Relaxed structures: Ti12HfIn3

Hydrostatic pressure was applied to Ti12HfIn3. The atoms and the lattice relaxed at each pressure.

Ti12HfIn3 (Imm2), at 1.5 GPa, relaxed in r2SCAN (VASP):
{"group": "Imm2", "cell": {"a": 5.931, "b": 9.515, "c": 10.191}, "sites": [["Hf", "2a", 0, 0, 0.6674], ["In", "2b", 0, 0.5, 0.6666], ["In", "4d", 0, 0.2519, 0.3332], ["Ti", "2a", 0, 0, 0.1665], ["Ti", "2b", 0, 0.5, 0.1579], ["Ti", "4c", 0.2438, 0, 0.9168], ["Ti", "4c", 0.2476, 0, 0.4168], ["Ti", "4d", 0, 0.2484, 0.8366], ["Ti", "8e", 0.25, 0.2491, 0.5837]]}

Ti12HfIn3 (Imm2), at 1.5 GPa, relaxed in PBEsol (VASP):
{"group": "Imm2", "cell": {"a": 5.857, "b": 9.424, "c": 10.071}, "sites": [["Hf", "2a", 0, 0, 0.6671], ["In", "2b", 0, 0.5, 0.6665], ["In", "4d", 0, 0.2516, 0.3334], ["Ti", "2a", 0, 0, 0.1657], ["Ti", "2b", 0, 0.5, 0.158], ["Ti", "4c", 0.2431, 0, 0.9172], ["Ti", "4c", 0.2496, 0, 0.4172], ["Ti", "4d", 0, 0.2488, 0.8369], ["Ti", "8e", 0.2487, 0.2506, 0.0833]]}

Ti12HfIn3 (Imm2), at 3 GPa, relaxed in r2SCAN (VASP):
{"group": "Imm2", "cell": {"a": 5.906, "b": 9.478, "c": 10.151}, "sites": [["Hf", "2b", 0, 0.5, 0.6673], ["In", "2a", 0, 0, 0.6666], ["In", "4d", 0, 0.2481, 0.3333], ["Ti", "2a", 0, 0, 0.1583], ["Ti", "2b", 0, 0.5, 0.1666], ["Ti", "4c", 0.2442, 0.5, 0.917], ["Ti", "4c", 0.2478, 0.5, 0.4167], ["Ti", "4d", 0, 0.2515, 0.8365], ["Ti", "8e", 0.25, 0.2492, 0.0836]]}

Ti12HfIn3 (Imm2), at 3 GPa, relaxed in PBEsol (VASP):
{"group": "Imm2", "cell": {"a": 5.831, "b": 9.389, "c": 10.029}, "sites": [["Hf", "2b", 0, 0.5, 0.6671], ["In", "2a", 0, 0, 0.6665], ["In", "4d", 0, 0.2484, 0.3334], ["Ti", "2a", 0, 0, 0.1583], ["Ti", "2b", 0, 0.5, 0.1658], ["Ti", "4c", 0.2434, 0.5, 0.9172], ["Ti", "4c", 0.2498, 0.5, 0.4171], ["Ti", "4d", 0, 0.2511, 0.8368], ["Ti", "8e", 0.2486, 0.2495, 0.0833]]}

Ti12HfIn3 (Imm2), at 6 GPa, relaxed in r2SCAN (VASP):
{"group": "Imm2", "cell": {"a": 5.859, "b": 9.41, "c": 10.072}, "sites": [["Hf", "2a", 0, 0, 0.6674], ["In", "2b", 0, 0.5, 0.6666], ["In", "4d", 0, 0.2518, 0.3332], ["Ti", "2a", 0, 0, 0.1665], ["Ti", "2b", 0, 0.5, 0.1585], ["Ti", "4c", 0.2446, 0, 0.917], ["Ti", "4c", 0.248, 0, 0.4165], ["Ti", "4d", 0, 0.2487, 0.8365], ["Ti", "8e", 0.2499, 0.2507, 0.0836]]}

Ti12HfIn3 (Imm2), at 6 GPa, relaxed in PBEsol (VASP):
{"group": "Imm2", "cell": {"a": 5.786, "b": 9.325, "c": 9.95}, "sites": [["Hf", "2a", 0, 0, 0.6673], ["In", "2b", 0, 0.5, 0.6666], ["In", "4d", 0, 0.2515, 0.3332], ["Ti", "2a", 0, 0, 0.1654], ["Ti", "2b", 0, 0.5, 0.1584], ["Ti", "4c", 0.2442, 0, 0.9172], ["Ti", "4c", 0.2497, 0, 0.417], ["Ti", "4d", 0, 0.249, 0.8371], ["Ti", "8e", 0.249, 0.2504, 0.0833]]}
